Relaxed structures: SrPbAsI

In SrPbAsI, every As atom was replaced by P or Sb. Each began in the structure of SrPbAsI, and the atoms and the lattice relaxed within its symmetry.

SrPbSbI (R3m), held on the lattice of SrPbAsI, relaxed in rev-vdW-DF2 (Quantum ESPRESSO):
{"group": "R3m", "cell": {"a": 4.425, "c": 24.49}, "sites": [["I", "3a", 0, 0, 0.2427], ["Pb", "3a", 0, 0, 0.0165], ["Sb", "3a", 0, 0, 0.7477], ["Sr", "3a", 0, 0, 0.4931]]}
